Crystal record: Sc2HgS2Te2 (R3m)

Sc2HgS2Te2 was derived from Sc2ZnS2Te2 (R3m; itself made from ZnIn2S4 by substitution) by replacing Zn by Hg.

PBE+D3(BJ): plane-wave DFT (VASP), gave the structure

Computing times, on virtual CPUs of a shared server
Method | k-points | One run
PBE+D3(BJ) (VASP) | 7×7×7 | 4.9 min on 1 CPU
One run is the wall time to compute the 7-atom cell from scratch, at fixed geometry with those k-points, plus any analysis of its bands, orbitals and charges, which differs between methods.

A machine-learned potential finds that this structure, once disturbed, distorts and gains at least 183 meV per atom. Spin-orbit coupling is left out of the properties listed below, though the crystal holds Hg and Te. The formation energy's elemental references include the S8 molecule.

The crystal is trigonal (R3m). Its primitive cell in POSCAR format:
Sc2HgS2Te2
1.0
2.0573 3.5633 0
-2.0573 3.5633 0
0 -2.3756 13.4869
S Sc Hg Te
2 2 1 2
Direct
0.9559 0.9559 0.8676
0.5356 0.5356 0.6067
0.8444 0.8444 0.5333
0.065 0.065 0.1951
0.6046 0.6046 0.8137
0.6964 0.6964 0.0892
0.1327 0.1327 0.398

Hg has 4 S at 2.48 to 2.79 Å.

Band gap (eV): PBE+D3(BJ) gives 0.20
Formation energy (eV/atom): PBE+D3(BJ) gives −0.885
Volume per atom (Å³): PBE+D3(BJ) gives 28.25